Relaxed structures: Au3Sn2Sb

Films of Au3Sn2Sb were cut with (001), (010), (100) or (110) faces. Each has the bulk's composition, and bare surfaces. Indices refer to the conventional cell of the ordered crystal (C2/c). The in-plane lattice was held at the bulk's, and all atoms relaxed.

Au3Sn2Sb (C2/c), relaxed in PBEsol:
{"group": "C2/c", "cell": {"a": 10.955, "b": 8.546, "c": 6.836, "beta": 111.92}, "sites": [["Au", "4e", 0, 0.1693, 0.75], ["Au", "8f", 0.1681, 0.3333, 0.5821], ["Sb", "4e", 0, 0.4904, 0.75], ["Sn", "8f", 0.1645, 0.0059, 0.5842]]}

The (001) surface of Au3Sn2Sb (C2/c), 9.5 Å film, relaxed in r2SCAN:
18
Lattice="7.0056 -0.0186 0 -1.7226 6.7906 0 0 0 21.4701" pbc="T T F"
Sn 5.231 6.488 6.578
Au 3.523 4.41 6.86
Sb 0.707 4.855 7.348
Au 4.479 0.002 7.971
Au 1.786 0.462 8.564
Sn 3.69 2.522 8.671
Au 1.053 3.067 9.499
Sn 6.369 0.717 9.789
Au 5.405 3.175 10.735
Sb 0.118 5.396 10.735
Sn 2.787 3.512 11.682
Au 4.637 5.717 11.971
Sn 5.19 1.352 12.799
Au 1.932 5.794 12.906
Au 2.554 1.504 13.499
Sb -0.55 5.835 14.122
Au 0.056 1.668 14.61
Sn 1.656 3.831 14.893

The (001) surface of Au3Sn2Sb (C2/c), 9.5 Å film, relaxed in PBEsol:
18
Lattice="6.9469 0.0002 0 -1.69 6.7382 0 0 0 21.4701" pbc="T T F"
Sn 5.205 6.461 6.612
Au 3.49 4.394 6.838
Sb 0.726 4.802 7.38
Au 4.433 0.022 7.956
Au 1.78 0.472 8.578
Sn 3.678 2.537 8.67
Au 1.032 3.032 9.501
Sn 6.3 0.709 9.799
Au 5.382 3.184 10.735
Sb 0.148 5.379 10.735
Sn 2.758 3.472 11.671
Au 4.603 5.666 11.969
Sn 5.169 1.374 12.8
Au 1.938 5.769 12.892
Au 2.546 1.494 13.515
Sb -0.553 5.8 14.09
Au 0.069 1.643 14.633
Sn 1.657 3.81 14.858

The (010) surface of Au3Sn2Sb (C2/c), 8.5 Å film, relaxed in r2SCAN:
24
Lattice="10.5924 0.0301 0 -1.7742 6.6622 0 0 0 20.1671" pbc="T T F"
Au 1.773 0.635 6.806
Au 7.932 2.726 6.806
Au 3.966 5.012 6.872
Sb -1.331 4.997 7.451
Sb -0.444 1.666 7.85
Sn 6.902 0.546 8.017
Sn 2.804 2.815 8.017
Sn 5.98 3.841 8.159
Sn 1.951 6.182 8.159
Au 0.566 4.003 9.204
Au 7.365 6.02 9.204
Au 4.853 1.681 9.551
Au -0.444 1.666 10.616
Au 5.863 4.018 10.963
Au 2.068 6.005 10.963
Sn 0.683 3.826 12.008
Sn 7.248 6.197 12.008
Sn 1.605 0.531 12.15
Sn 8.1 2.83 12.15
Sb 4.853 1.681 12.317
Sb 3.966 5.012 12.716
Au -1.331 4.997 13.295
Au 7.07 0.65 13.361
Au 2.636 2.711 13.361

The (010) surface of Au3Sn2Sb (C2/c), 8.5 Å film, relaxed in PBEsol:
24
Lattice="10.5261 -0.0009 0 -1.7825 6.5997 0 0 0 20.1671" pbc="T T F"
Au 1.768 0.648 6.786
Au 7.867 2.651 6.786
Au 3.926 4.949 6.886
Sb -1.337 4.95 7.443
Sb -0.446 1.65 7.834
Sn 6.876 0.505 8.108
Sn 2.759 2.793 8.108
Sn 5.935 3.77 8.149
Sn 1.918 6.128 8.149
Au 0.511 3.992 9.233
Au 7.341 5.906 9.233
Au 4.817 1.649 9.593
Au -0.446 1.65 10.574
Au 5.774 3.992 10.934
Au 2.078 5.907 10.934
Sn 0.672 3.771 12.019
Sn 7.181 6.128 12.019
Sn 1.613 0.506 12.059
Sn 8.022 2.793 12.059
Sb 4.817 1.649 12.333
Sb 3.926 4.949 12.724
Au -1.337 4.95 13.281
Au 7.031 0.648 13.381
Au 2.604 2.651 13.381

The (100) surface of Au3Sn2Sb (C2/c), 10.2 Å film, relaxed in r2SCAN:
24
Lattice="6.8944 0 0 0 8.5889 0 0 0 21.4962" pbc="T T F"
Sn 6.803 3.759 7.308
Sn 3.356 4.83 7.308
Au 2.221 2.179 7.387
Au 5.669 6.41 7.387
Sb 4.49 0.316 7.846
Sb 1.043 8.273 7.846
Au 4.613 2.959 8.97
Au 1.166 5.63 8.97
Au 6.784 1.248 9.699
Au 3.337 7.341 9.699
Sn 1.959 3.274 10.25
Sn 5.406 5.315 10.25
Sn 4.232 1.02 11.247
Sn 0.785 7.569 11.247
Au 6.302 3.046 11.797
Au 2.855 5.543 11.797
Au 1.578 1.335 12.526
Au 5.026 7.254 12.526
Sb 1.702 3.979 13.651
Sb 5.149 4.61 13.651
Au 3.97 2.116 14.109
Au 0.523 6.473 14.109
Sn 6.283 0.535 14.188
Sn 2.836 8.054 14.188

The (100) surface of Au3Sn2Sb (C2/c), 10.2 Å film, relaxed in PBEsol:
24
Lattice="6.8362 0 0 0 8.5464 0 0 0 21.4962" pbc="T T F"
Sn 0.011 3.677 7.409
Sn 3.429 4.869 7.409
Au 2.348 2.173 7.468
Au 5.766 6.374 7.468
Sb 4.596 0.31 7.875
Sb 1.178 8.236 7.875
Au 4.622 2.925 9.053
Au 1.204 5.622 9.053
Au 6.808 1.276 9.678
Au 3.39 7.271 9.678
Sn 1.978 3.265 10.268
Sn 5.396 5.281 10.268
Sn 4.161 1.008 11.228
Sn 0.743 7.538 11.228
Au 6.167 2.998 11.818
Au 2.749 5.549 11.818
Au 1.517 1.349 12.443
Au 4.935 7.198 12.443
Sb 1.543 3.963 13.621
Sb 4.961 4.583 13.621
Au 3.791 2.1 14.028
Au 0.373 6.446 14.028
Sn 6.128 0.596 14.087
Sn 2.71 7.95 14.087

The (110) surface of Au3Sn2Sb (C2/c), 13.1 Å film, relaxed in r2SCAN:
24
Lattice="6.8944 -0.018 0 -2.0813 6.6893 0 0 0 24.0079" pbc="T T F"
Sn 1.507 5.276 6.285
Sn -1.747 5.713 6.425
Au 3.586 3.494 6.738
Au 4.888 0.807 6.929
Sb 1.734 2.977 8.687
Au -0.056 5.145 8.665
Au 0.231 0.604 8.769
Sb 5.325 2.788 8.764
Sn 2.02 0.154 10.945
Sn 5.423 0.176 10.933
Au 3.575 2.428 10.884
Au 1.712 4.635 10.91
Au 5.371 1.941 13.124
Sn 0.032 4.233 13.062
Sn 3.523 4.193 13.074
Au -1.741 6.442 13.098
Sb 3.622 1.581 15.243
Au 1.821 3.783 15.239
Sb 0.318 1.411 15.321
Au 0.027 5.932 15.343
Au 4.058 3.562 17.079
Au 5.36 0.875 17.27
Sn 1.718 5.364 17.583
Sn -1.536 5.801 17.723

The (110) surface of Au3Sn2Sb (C2/c), 13.1 Å film, relaxed in PBEsol:
24
Lattice="6.8362 0.0005 0 -2.0459 6.6388 0 0 0 24.0079" pbc="T T F"
Sn 1.548 5.246 6.385
Sn -1.724 5.621 6.458
Au 3.582 3.4 6.737
Au 4.899 0.847 6.929
Sb 1.775 2.899 8.716
Au -0.027 5.086 8.715
Au 0.244 0.582 8.758
Sb 5.307 2.783 8.808
Sn 5.389 0.162 10.913
Au 3.567 2.433 10.916
Au 1.714 4.589 10.903
Sn 2.002 0.172 10.961
Sn 0.045 4.191 13.046
Au 5.315 1.931 13.092
Sn 3.493 4.201 13.095
Au -1.713 6.413 13.105
Sb 3.576 1.581 15.2
Au 1.803 3.781 15.25
Sb 0.272 1.464 15.291
Au 0.028 5.916 15.293
Au 3.984 3.517 17.079
Au 5.301 0.963 17.271
Sn 1.725 5.381 17.55
Sn -1.547 5.756 17.623
